Relaxed structures: UCu2Ge2

In UCu2Ge2, one Ge atom in 10 was replaced by Si or Zn. All runs used one cell of 25 atoms, in which the atoms and the lattice relaxed.

Si substituting for Ge in UCu2Ge2 (I4/mmm), 1 in 10, spin-polarized, relaxed in PBEsol:
{"group": "I4", "cell": {"a": 8.863, "c": 10.254}, "sites": [["Cu", "4b", 0, 0.5, 0.0489], ["Cu", "8c", 0.0968, 0.8059, 0.0537], ["Cu", "8c", 0.0988, 0.8006, 0.5488], ["Ge", "2a", 0, 0, 0.4151], ["Ge", "8c", 0.0999, 0.2986, 0.9195], ["Ge", "8c", 0.1012, 0.3002, 0.6796], ["Si", "2a", 0, 0, 0.1833], ["U", "2a", 0, 0, 0.7994], ["U", "8c", 0.0995, 0.2996, 0.2994]]}

Zn substituting for Ge in UCu2Ge2 (I4/mmm), 1 in 10, spin-polarized, relaxed in PBEsol:
{"group": "I4", "cell": {"a": 8.899, "c": 10.219}, "sites": [["Cu", "4b", 0, 0.5, 0.0509], ["Cu", "8c", 0.0963, 0.8044, 0.5497], ["Cu", "8c", 0.0987, 0.7996, 0.0498], ["Ge", "2a", 0, 0, 0.4096], ["Ge", "8c", 0.1022, 0.3002, 0.9213], ["Ge", "8c", 0.1024, 0.2996, 0.681], ["U", "2a", 0, 0, 0.8048], ["U", "8c", 0.1002, 0.303, 0.2996], ["Zn", "2a", 0, 0, 0.1782]]}
